Relaxed structures: Ba2HfGeO6

A uniaxial stress strained Ba2HfGeO6 along [100]. Positive strain is tensile. Indices refer to the conventional cell of the ordered crystal (P4/mmm). The atoms and the rest of the lattice relaxed, so that the only stress is the imposed one.

Ba2HfGeO6 (P4/mmm), unstable to distortion according to a learned potential, relaxed in PBEsol (ABINIT):
{"group": "P4/mmm", "cell": {"a": 4.081, "c": 7.906}, "sites": [["Ba", "2h", 0.5, 0.5, 0.2622], ["Ge", "1b", 0, 0, 0.5], ["Hf", "1a", 0, 0, 0], ["O", "2e", 0, 0.5, 0.5], ["O", "2f", 0, 0.5, 0], ["O", "2g", 0, 0, 0.2653]]}

Ba2HfGeO6 (P4/mmm), unstable to distortion according to a learned potential, relaxed in LDA (GPAW):
{"group": "P4/mmm", "cell": {"a": 4.053, "c": 7.864}, "sites": [["Ba", "2h", 0.5, 0.5, 0.2617], ["Ge", "1b", 0, 0, 0.5], ["Hf", "1a", 0, 0, 0], ["O", "2e", 0, 0.5, 0.5], ["O", "2f", 0, 0.5, 0], ["O", "2g", 0, 0, 0.2651]]}

Ba2HfGeO6 (P4/mmm), unstable to distortion according to a learned potential, relaxed in MS2 (VASP):
{"group": "P4/mmm", "cell": {"a": 4.085, "c": 7.948}, "sites": [["Ba", "2h", 0.5, 0.5, 0.2619], ["Ge", "1b", 0, 0, 0.5], ["Hf", "1a", 0, 0, 0], ["O", "2e", 0, 0.5, 0.5], ["O", "2f", 0, 0.5, 0], ["O", "2g", 0, 0, 0.2641]]}

Ba2HfGeO6 (P4/mmm), -2% uniaxial strain along [100], relaxed in PBEsol (ABINIT):
{"group": "Pmmm", "cell": {"a": 3.999, "b": 4.1, "c": 7.945}, "sites": [["Ba", "2t", 0.5, 0.5, 0.2621], ["Ge", "1c", 0, 0, 0.5], ["Hf", "1a", 0, 0, 0], ["O", "1b", 0.5, 0, 0], ["O", "1d", 0.5, 0, 0.5], ["O", "1e", 0, 0.5, 0], ["O", "1g", 0, 0.5, 0.5], ["O", "2q", 0, 0, 0.2653]]}

Ba2HfGeO6 (P4/mmm), -1% uniaxial strain along [100], relaxed in PBEsol (ABINIT):
{"group": "Pmmm", "cell": {"a": 4.04, "b": 4.09, "c": 7.925}, "sites": [["Ba", "2t", 0.5, 0.5, 0.2621], ["Ge", "1c", 0, 0, 0.5], ["Hf", "1a", 0, 0, 0], ["O", "1b", 0.5, 0, 0], ["O", "1d", 0.5, 0, 0.5], ["O", "1e", 0, 0.5, 0], ["O", "1g", 0, 0.5, 0.5], ["O", "2q", 0, 0, 0.2653]]}

Ba2HfGeO6 (P4/mmm), +1% uniaxial strain along [100], relaxed in PBEsol (ABINIT):
{"group": "Pmmm", "cell": {"a": 4.072, "b": 4.122, "c": 7.888}, "sites": [["Ba", "2t", 0.5, 0.5, 0.2622], ["Ge", "1c", 0, 0, 0.5], ["Hf", "1a", 0, 0, 0], ["O", "1b", 0.5, 0, 0], ["O", "1d", 0.5, 0, 0.5], ["O", "1e", 0, 0.5, 0], ["O", "1g", 0, 0.5, 0.5], ["O", "2q", 0, 0, 0.2653]]}

Ba2HfGeO6 (P4/mmm), +2% uniaxial strain along [100], relaxed in PBEsol (ABINIT):
{"group": "Pmmm", "cell": {"a": 4.063, "b": 4.162, "c": 7.871}, "sites": [["Ba", "2t", 0.5, 0.5, 0.2622], ["Ge", "1c", 0, 0, 0.5], ["Hf", "1a", 0, 0, 0], ["O", "1b", 0.5, 0, 0], ["O", "1d", 0.5, 0, 0.5], ["O", "1e", 0, 0.5, 0], ["O", "1g", 0, 0.5, 0.5], ["O", "2q", 0, 0, 0.2654]]}

Ba2HfGeO6 (P4/mmm), +2% uniaxial strain along [100], relaxed in LDA (GPAW):
{"group": "Pmmm", "cell": {"a": 4.036, "b": 4.134, "c": 7.83}, "sites": [["Ba", "2t", 0.5, 0.5, 0.2618], ["Ge", "1c", 0, 0, 0.5], ["Hf", "1a", 0, 0, 0], ["O", "1b", 0.5, 0, 0], ["O", "1d", 0.5, 0, 0.5], ["O", "1e", 0, 0.5, 0], ["O", "1g", 0, 0.5, 0.5], ["O", "2q", 0, 0, 0.2651]]}

Ba2HfGeO6 (P4/mmm), +2% uniaxial strain along [100], relaxed in MS2 (VASP):
{"group": "Pmmm", "cell": {"a": 4.067, "b": 4.167, "c": 7.913}, "sites": [["Ba", "2t", 0.5, 0.5, 0.2619], ["Ge", "1c", 0, 0, 0.5], ["Hf", "1a", 0, 0, 0], ["O", "1b", 0.5, 0, 0], ["O", "1d", 0.5, 0, 0.5], ["O", "1e", 0, 0.5, 0], ["O", "1g", 0, 0.5, 0.5], ["O", "2q", 0, 0, 0.2641]]}

Ba2HfGeO6 (P4/mmm), +2% uniaxial strain along [100], other dimensions held, relaxed in PBEsol (ABINIT):
{"group": "Pmmm", "cell": {"a": 4.081, "b": 4.162, "c": 7.906}, "sites": [["Ba", "2t", 0.5, 0.5, 0.2625], ["Ge", "1c", 0, 0, 0.5], ["Hf", "1a", 0, 0, 0], ["O", "1b", 0.5, 0, 0], ["O", "1d", 0.5, 0, 0.5], ["O", "1e", 0, 0.5, 0], ["O", "1g", 0, 0.5, 0.5], ["O", "2q", 0, 0, 0.2654]]}
